Relaxed structures: Fe3Co3PdNi5

Hydrostatic pressure was applied to Fe3Co3PdNi5. The atoms and the lattice relaxed at each pressure.

Fe3Co3PdNi5 (Pmm2), at 4 GPa, spin-polarized, relaxed in PBEsol (GPAW):
{"group": "Pmm2", "cell": {"a": 3.512, "b": 3.548, "c": 10.482}, "sites": [["Co", "1c", 0.5, 0, 0.4961], ["Co", "1c", 0.5, 0, 0.833], ["Co", "1d", 0.5, 0.5, 0.6581], ["Fe", "1a", 0, 0, 0.0075], ["Fe", "1a", 0, 0, 0.3354], ["Fe", "1a", 0, 0, 0.6577], ["Ni", "1b", 0, 0.5, 0.171], ["Ni", "1b", 0, 0.5, 0.4945], ["Ni", "1c", 0.5, 0, 0.1708], ["Ni", "1d", 0.5, 0.5, 0.0087], ["Ni", "1d", 0.5, 0.5, 0.3328], ["Pd", "1b", 0, 0.5, 0.8344]]}

Fe3Co3PdNi5 (Pmm2), at 8 GPa, spin-polarized, relaxed in PBEsol (GPAW):
{"group": "Pmm2", "cell": {"a": 3.493, "b": 3.529, "c": 10.424}, "sites": [["Co", "1c", 0.5, 0, 0.4961], ["Co", "1c", 0.5, 0, 0.8331], ["Co", "1d", 0.5, 0.5, 0.658], ["Fe", "1a", 0, 0, 0.0076], ["Fe", "1a", 0, 0, 0.3353], ["Fe", "1a", 0, 0, 0.6576], ["Ni", "1b", 0, 0.5, 0.171], ["Ni", "1b", 0, 0.5, 0.4945], ["Ni", "1c", 0.5, 0, 0.1709], ["Ni", "1d", 0.5, 0.5, 0.0088], ["Ni", "1d", 0.5, 0.5, 0.3328], ["Pd", "1b", 0, 0.5, 0.8343]]}

Fe3Co3PdNi5 (Pmm2), at 12 GPa, spin-polarized, relaxed in PBEsol (GPAW):
{"group": "Pmm2", "cell": {"a": 3.475, "b": 3.512, "c": 10.373}, "sites": [["Co", "1c", 0.5, 0, 0.496], ["Co", "1c", 0.5, 0, 0.8332], ["Co", "1d", 0.5, 0.5, 0.658], ["Fe", "1a", 0, 0, 0.0077], ["Fe", "1a", 0, 0, 0.3352], ["Fe", "1a", 0, 0, 0.6576], ["Ni", "1b", 0, 0.5, 0.171], ["Ni", "1b", 0, 0.5, 0.4944], ["Ni", "1c", 0.5, 0, 0.1709], ["Ni", "1d", 0.5, 0.5, 0.0088], ["Ni", "1d", 0.5, 0.5, 0.3328], ["Pd", "1b", 0, 0.5, 0.8343]]}

Fe3Co3PdNi5 (Pmm2), at 16 GPa, spin-polarized, relaxed in PBEsol (GPAW):
{"group": "Pmm2", "cell": {"a": 3.459, "b": 3.496, "c": 10.327}, "sites": [["Co", "1c", 0.5, 0, 0.4959], ["Co", "1c", 0.5, 0, 0.8333], ["Co", "1d", 0.5, 0.5, 0.658], ["Fe", "1a", 0, 0, 0.0077], ["Fe", "1a", 0, 0, 0.3351], ["Fe", "1a", 0, 0, 0.6576], ["Ni", "1b", 0, 0.5, 0.1711], ["Ni", "1b", 0, 0.5, 0.4944], ["Ni", "1c", 0.5, 0, 0.1709], ["Ni", "1d", 0.5, 0.5, 0.0088], ["Ni", "1d", 0.5, 0.5, 0.3328], ["Pd", "1b", 0, 0.5, 0.8343]]}
